Relaxed structures: TiSi7C8

In TiSi7C8, one C atom in 16 (site 6 of 8) was replaced by B, N or P. All runs used one cell of 32 atoms, in which the atoms and the lattice relaxed.

TiSi7C8 (Cm), relaxed in r2SCAN+rVV10:
{"group": "Cm", "cell": {"a": 21.101, "b": 3.1, "c": 5.382, "beta": 104.74}, "sites": [["C", "2a", 0, 0, 0.0028], ["C", "2a", 0.1185, 0, 0.7849], ["C", "2a", 0.1249, 0.5, 0.2924], ["C", "2a", 0.2524, 0, 0.2662], ["C", "2a", 0.2548, 0.5, 0.7395], ["C", "2a", 0.3747, 0.5, 0.2086], ["C", "2a", 0.3773, 0, 0.7106], ["C", "2a", 0.4988, 0, 0.4967], ["Si", "2a", 0.0915, 0.5, 0.5899], ["Si", "2a", 0.093, 0, 0.095], ["Si", "2a", 0.2192, 0.5, 0.3852], ["Si", "2a", 0.3448, 0, 0.3473], ["Si", "2a", 0.3462, 0.5, 0.8448], ["Si", "2a", 0.468, 0.5, 0.3017], ["Si", "2a", 0.4698, 0, 0.8031], ["Ti", "2a", 0.2178, 0, 0.8832]]}

B substituting for C (site 6 of 8) in TiSi7C8 (Cm), 1 in 16, spin-polarized, relaxed in r2SCAN:
32
Lattice="-0.0001 6.2516 0 1.3863 -3.1259 -5.2504 -10.5401 -1.5628 0.0159" pbc="T T T"
Ti -3.337 -3.125 -4.62
Ti -3.379 0 -4.636
Si -6.13 -1.565 -4.425
Si -6.127 1.565 -4.422
Si -8.801 -3.125 -4.204
Si -8.798 0 -4.203
C -1.425 0 -4.119
B -1.305 3.126 -4.094
C -4.341 -1.571 -3.876
C -4.339 1.572 -3.875
C -6.971 -3.126 -3.719
C -6.967 0 -3.718
Si -1.138 -1.507 -3.066
Si -1.137 1.507 -3.066
C -9.822 -0.005 -2.587
C -9.823 3.13 -2.588
Si -4.097 -1.562 -2.022
Si -4.095 1.562 -2.022
Si -6.788 0.002 -1.81
Si -6.79 3.124 -1.814
Si -9.44 -1.563 -1.565
Si -9.458 1.563 -1.57
C -2.237 1.563 -1.536
C -2.238 4.688 -1.536
C -4.949 0.001 -1.383
C -4.948 3.125 -1.393
C -7.604 -1.563 -1.08
C -7.614 1.563 -1.083
Si -1.834 0 -0.569
Si -1.841 3.126 -0.499
C 0.005 0 -0.017
C -0.006 3.126 -0.015

B substituting for C (site 6 of 8) in TiSi7C8 (Cm), 1 in 16, spin-polarized, relaxed in PBEsol:
32
Lattice="-0.0001 6.2455 0 1.3852 -3.1228 -5.2473 -10.5248 -1.5612 0.0177" pbc="T T T"
Ti -3.328 -3.122 -4.615
Ti -3.371 0 -4.633
Si -6.119 -1.563 -4.422
Si -6.116 1.563 -4.419
Si -8.79 -3.122 -4.2
Si -8.787 0 -4.199
C -1.425 0 -4.119
B -1.306 3.123 -4.094
C -4.329 -1.568 -3.874
C -4.326 1.568 -3.873
C -6.959 -3.123 -3.715
C -6.956 0 -3.713
Si -1.142 -1.506 -3.066
Si -1.141 1.506 -3.066
C -9.808 -0.004 -2.585
C -9.809 3.127 -2.585
Si -4.088 -1.559 -2.017
Si -4.085 1.56 -2.016
Si -6.777 0.002 -1.807
Si -6.78 3.121 -1.811
Si -9.428 -1.562 -1.563
Si -9.446 1.561 -1.568
C -2.233 1.563 -1.534
C -2.234 4.682 -1.534
C -4.939 0.001 -1.376
C -4.939 3.122 -1.388
C -7.591 -1.562 -1.078
C -7.603 1.562 -1.081
Si -1.835 0 -0.569
Si -1.841 3.123 -0.501
C -10.519 -1.562 0.001
C -0.006 3.123 -0.015

B substituting for C (site 6 of 8) in TiSi7C8 (Cm), 1 in 16, spin-polarized, relaxed in r2SCAN+rVV10:
32
Lattice="-0.0001 6.2442 0 1.3847 -3.1222 -5.2438 -10.5278 -1.5609 0.0158" pbc="T T T"
Ti -3.331 -3.122 -4.614
Ti -3.375 0 -4.63
Si -6.122 -1.563 -4.42
Si -6.12 1.563 -4.417
Si -8.791 -3.122 -4.199
Si -8.789 0 -4.198
C -1.423 0 -4.114
B -1.303 3.122 -4.089
C -4.336 -1.57 -3.872
C -4.333 1.57 -3.87
C -6.963 -3.122 -3.714
C -6.959 0 -3.713
Si -1.138 -1.505 -3.062
Si -1.137 1.505 -3.062
C -9.811 -0.005 -2.585
C -9.812 3.127 -2.585
Si -4.092 -1.56 -2.019
Si -4.09 1.56 -2.019
Si -6.78 0.002 -1.807
Si -6.782 3.12 -1.811
Si -9.429 -1.561 -1.564
Si -9.447 1.561 -1.568
C -2.235 1.562 -1.534
C -2.236 4.683 -1.534
C -4.943 0.001 -1.381
C -4.942 3.122 -1.391
C -7.594 -1.561 -1.078
C -7.605 1.561 -1.081
Si -1.832 0 -0.569
Si -1.839 3.122 -0.499
C 0.005 0 -0.017
C -0.006 3.122 -0.015

N substituting for C (site 6 of 8) in TiSi7C8 (Cm), 1 in 16, spin-polarized, relaxed in r2SCAN:
32
Lattice="0.0002 6.1756 -0.0001 1.3715 -3.0877 -5.1842 -10.599 -1.5442 -0.0291" pbc="T T T"
Ti -3.379 -3.09 -4.582
Ti -3.42 0.001 -4.589
Si -6.178 -1.547 -4.395
Si -6.183 1.547 -4.396
Si -8.853 -3.084 -4.19
Si -8.849 -0.004 -4.189
C -1.41 0 -4.084
N -1.353 3.088 -4.064
C -4.398 -1.56 -3.853
C -4.404 1.56 -3.854
C -7.038 -3.088 -3.707
C -7.03 0 -3.705
Si -1.104 -1.526 -3.068
Si -1.105 1.526 -3.068
C -9.897 0.009 -2.605
C -9.897 3.078 -2.604
Si -4.152 -1.548 -2.007
Si -4.156 1.548 -2.009
Si -6.839 0 -1.817
Si -6.841 3.088 -1.821
Si -9.508 -1.544 -1.591
Si -9.494 1.544 -1.582
C -2.257 1.549 -1.534
C -2.256 4.627 -1.533
C -5.003 -0.001 -1.386
C -5.01 3.089 -1.397
C -7.676 -1.544 -1.104
C -7.665 1.543 -1.101
Si -1.814 0 -0.513
Si -1.829 3.088 -0.496
C -0.009 0 -0.011
C 0.003 3.088 -0.018

N substituting for C (site 6 of 8) in TiSi7C8 (Cm), 1 in 16, spin-polarized, relaxed in PBEsol:
32
Lattice="0.0004 6.1692 -0.0002 1.37 -3.0844 -5.1816 -10.5866 -1.543 -0.0284" pbc="T T T"
Ti -3.361 -3.086 -4.575
Ti -3.414 0 -4.588
Si -6.171 -1.546 -4.393
Si -6.175 1.545 -4.395
Si -8.844 -3.081 -4.187
Si -8.84 -0.004 -4.186
C -1.419 0 -4.085
N -1.358 3.085 -4.063
C -4.388 -1.563 -3.857
C -4.392 1.562 -3.859
C -7.03 -3.085 -3.703
C -7.02 0 -3.701
Si -1.108 -1.523 -3.063
Si -1.108 1.523 -3.063
C -9.887 0.009 -2.604
C -9.887 3.075 -2.604
Si -4.142 -1.547 -2.004
Si -4.145 1.546 -2.006
Si -6.828 -0.001 -1.813
Si -6.832 3.084 -1.818
Si -9.499 -1.543 -1.59
Si -9.484 1.542 -1.581
C -2.257 1.548 -1.534
C -2.256 4.621 -1.533
C -4.992 -0.001 -1.378
C -5.002 3.085 -1.391
C -7.668 -1.542 -1.103
C -7.655 1.542 -1.1
Si -1.814 0 -0.516
Si -1.829 3.085 -0.499
C -0.01 0 -0.011
C 0.001 3.085 -0.018

N substituting for C (site 6 of 8) in TiSi7C8 (Cm), 1 in 16, spin-polarized, relaxed in r2SCAN+rVV10:
32
Lattice="0.0003 6.1688 -0.0001 1.37 -3.0843 -5.178 -10.5888 -1.5426 -0.0293" pbc="T T T"
Ti -3.374 -3.087 -4.576
Ti -3.415 0.001 -4.583
Si -6.172 -1.546 -4.39
Si -6.177 1.545 -4.391
Si -8.845 -3.08 -4.185
Si -8.841 -0.004 -4.184
C -1.409 0 -4.079
N -1.351 3.085 -4.059
C -4.4 1.558 -3.85
C -4.394 -1.558 -3.848
C -7.032 -3.084 -3.702
C -7.024 0 -3.7
Si -1.104 -1.525 -3.064
Si -1.104 1.525 -3.065
C -9.888 0.009 -2.602
C -9.888 3.075 -2.601
Si -4.148 -1.547 -2.005
Si -4.151 1.546 -2.006
Si -6.832 0 -1.815
Si -6.834 3.084 -1.818
Si -9.499 -1.542 -1.589
Si -9.485 1.542 -1.58
C -2.256 1.547 -1.533
C -2.254 4.621 -1.532
C -4.998 -0.001 -1.384
C -5.006 3.085 -1.394
C -7.669 -1.542 -1.103
C -7.657 1.542 -1.1
Si -1.812 0 -0.513
Si -1.827 3.084 -0.497
C -0.01 0 -0.011
C 0.003 3.085 -0.018

P substituting for C (site 6 of 8) in TiSi7C8 (Cm), 1 in 16, spin-polarized, relaxed in r2SCAN:
32
Lattice="0.0002 6.2718 -0.0002 1.3927 -3.1357 -5.2887 -10.6996 -1.5684 -0.0128" pbc="T T T"
Ti -3.809 -3.135 -4.808
Ti -3.415 -0.002 -4.669
Si -6.252 -1.546 -4.458
Si -6.244 1.545 -4.452
Si -8.941 -0.005 -4.256
Si -8.915 -3.131 -4.246
P -1.586 3.137 -4.191
C -1.389 0 -4.136
C -4.483 -1.497 -3.906
C -4.477 1.496 -3.904
C -7.086 -3.137 -3.759
C -7.13 0 -3.776
Si -1.053 -1.424 -3.019
Si -1.057 1.424 -3.018
C -9.932 -0.01 -2.601
C -9.926 3.145 -2.602
Si -4.178 -1.555 -2.07
Si -4.174 1.555 -2.068
Si -6.898 0.003 -1.881
Si -6.859 3.133 -1.837
Si -9.515 -1.569 -1.575
Si -9.562 1.568 -1.582
C -2.253 1.568 -1.558
C -2.25 4.704 -1.558
C -5.059 0.002 -1.498
C -5.004 3.135 -1.421
C -7.688 -1.568 -1.094
C -7.713 1.568 -1.101
Si -1.746 0.002 -0.655
Si -1.837 3.134 -0.496
C -10.661 -1.566 -0.028
C -10.688 1.565 -0.022

P substituting for C (site 6 of 8) in TiSi7C8 (Cm), 1 in 16, spin-polarized, relaxed in PBEsol:
32
Lattice="0.0002 6.2636 -0.0006 1.3887 -3.1313 -5.2828 -10.675 -1.5663 -0.0143" pbc="T T T"
Ti -3.828 -3.131 -4.802
Ti -3.407 -0.001 -4.669
Si -6.237 -1.545 -4.458
Si -6.231 1.544 -4.453
Si -8.924 -0.004 -4.253
Si -8.898 -3.128 -4.243
P -1.607 3.132 -4.193
C -1.395 0 -4.137
C -4.462 -1.493 -3.903
C -4.458 1.493 -3.901
C -7.067 -3.132 -3.755
C -7.11 0 -3.774
Si -1.056 -1.417 -3.011
Si -1.059 1.418 -3.01
C -9.909 -0.007 -2.603
C -9.903 3.138 -2.604
Si -4.155 -1.555 -2.06
Si -4.152 1.556 -2.059
Si -6.878 0.003 -1.881
Si -6.841 3.129 -1.836
Si -9.497 -1.567 -1.578
Si -9.541 1.566 -1.584
C -2.252 1.571 -1.554
C -2.249 4.694 -1.554
C -5.037 0.002 -1.491
C -4.989 3.131 -1.416
C -7.668 -1.565 -1.096
C -7.692 1.565 -1.102
Si -1.74 0.003 -0.659
Si -1.836 3.13 -0.497
C -10.635 -1.564 -0.028
C -10.663 1.562 -0.024

P substituting for C (site 6 of 8) in TiSi7C8 (Cm), 1 in 16, spin-polarized, relaxed in r2SCAN+rVV10:
32
Lattice="0.0002 6.2646 -0.0002 1.3909 -3.132 -5.2828 -10.6873 -1.5666 -0.0131" pbc="T T T"
Ti -3.808 -3.131 -4.804
Ti -3.409 -0.002 -4.664
Si -6.244 -1.545 -4.453
Si -6.237 1.543 -4.447
Si -8.932 -0.005 -4.251
Si -8.905 -3.128 -4.241
P -1.588 3.133 -4.188
C -1.388 0 -4.132
C -4.478 -1.495 -3.902
C -4.472 1.493 -3.899
C -7.077 -3.133 -3.755
C -7.123 0 -3.772
Si -1.052 -1.422 -3.015
Si -1.056 1.423 -3.014
C -9.921 -0.01 -2.598
C -9.914 3.141 -2.599
Si -4.171 -1.553 -2.067
Si -4.168 1.554 -2.065
Si -6.89 0.003 -1.879
Si -6.851 3.129 -1.834
Si -9.504 -1.567 -1.573
Si -9.551 1.566 -1.58
C -2.251 1.567 -1.556
C -2.248 4.698 -1.556
C -5.052 0.002 -1.497
C -4.997 3.131 -1.419
C -7.678 -1.566 -1.093
C -7.703 1.566 -1.1
Si -1.744 0.002 -0.655
Si -1.836 3.131 -0.496
C -10.65 -1.564 -0.028
C -10.676 1.563 -0.023
